Relaxed structures: Ga5P3As2

Films of Ga5P3As2 with (11-20) faces were cut to different thicknesses. Each has the bulk's composition, and bare surfaces. Indices refer to the conventional cell of the ordered crystal (R3m). On the cubic axes of the simpler crystal in which P and As aren't told apart, (11-20) is of the type {110}. The in-plane lattice was held at the bulk's, and all atoms relaxed.

The (11-20) surface of Ga5P3As2 (R3m), 4.0 Å film, relaxed in PBE:
20
Lattice="16.33 0 0 -0.9603 6.7915 0 0 0 14.98" pbc="T T F"
As 8.507 2.55 6.175
As 1.78 3.864 6.174
P 4.657 6.608 6.35
P 15.209 1.142 6.362
P 11.39 5.275 6.356
Ga 13.118 0.526 7.23
Ga 6.369 1.884 7.195
Ga -0.363 3.211 7.19
Ga 9.295 4.638 7.214
Ga 2.564 5.958 7.205
Ga 12.637 3.922 7.75
Ga 9.775 1.242 7.766
Ga 3.044 2.562 7.775
Ga 5.889 5.279 7.785
Ga -0.843 6.607 7.79
P 11.871 1.879 8.624
P 5.137 3.212 8.63
P 14.729 4.538 8.618
As 2.26 0.468 8.806
As 8.027 5.946 8.805

The (11-20) surface of Ga5P3As2 (R3m), 5.9 Å film, relaxed in PBE:
30
Lattice="16.33 0 0 -0.9603 6.7915 0 0 0 16.9601" pbc="T T F"
As 8.673 2.347 6.196
As 1.926 3.689 6.196
P 15.324 1.019 6.336
P 11.582 5.104 6.338
P 4.81 6.458 6.334
Ga 9.336 4.62 6.821
Ga 2.568 5.965 6.821
Ga 13.1 0.53 6.891
Ga 6.354 1.888 6.872
Ga -0.393 3.232 6.871
Ga 16.091 0.153 8.48
As 2.244 0.479 8.48
Ga 9.486 1.576 8.48
P 11.886 1.85 8.48
Ga 2.744 2.923 8.48
P 5.149 3.2 8.48
Ga 12.354 4.231 8.48
P 14.746 4.547 8.48
Ga 5.561 5.593 8.48
As 8.045 5.921 8.48
Ga 13.1 0.53 10.069
Ga 6.354 1.888 10.088
Ga -0.393 3.232 10.089
Ga 9.336 4.62 10.139
Ga 2.568 5.965 10.139
P 15.324 1.019 10.624
P 11.582 5.104 10.622
P 4.81 6.458 10.626
As 8.673 2.347 10.764
As 1.926 3.689 10.764

The (11-20) surface of Ga5P3As2 (R3m), 7.9 Å film, relaxed in PBE:
40
Lattice="16.33 0 0 -0.9603 6.7915 0 0 0 18.9401" pbc="T T F"
As 8.677 2.351 6.139
As 1.907 3.697 6.136
P 11.575 5.11 6.346
P 4.819 6.454 6.343
P 15.341 1.011 6.355
Ga 9.356 4.574 6.913
Ga 2.6 5.916 6.907
Ga 13.148 0.495 7.007
Ga 6.411 1.85 6.967
Ga -0.356 3.197 6.976
Ga 9.568 1.494 8.315
Ga 2.821 2.836 8.301
Ga 16.174 0.077 8.393
Ga 12.397 4.17 8.389
Ga 5.619 5.524 8.395
As 2.305 0.426 8.539
P 11.935 1.808 8.531
P 5.19 3.153 8.512
P 14.771 4.501 8.531
As 8.083 5.876 8.536
P 15.252 1.105 10.409
As 8.563 2.48 10.405
As 1.824 3.822 10.401
P 11.455 5.204 10.41
P 4.71 6.549 10.428
Ga 6.099 2.128 10.545
Ga 15.694 3.473 10.547
Ga 12.877 0.775 10.552
Ga 9.088 4.889 10.625
Ga 2.34 6.232 10.639
Ga 12.668 3.891 11.933
Ga 9.836 1.178 12.027
Ga 3.08 2.52 12.033
Ga 5.931 5.246 11.973
Ga -0.836 6.593 11.964
P 12.055 1.715 12.594
P 5.299 3.058 12.597
P 14.861 4.407 12.585
As 2.388 0.301 12.805
As 8.197 5.747 12.801
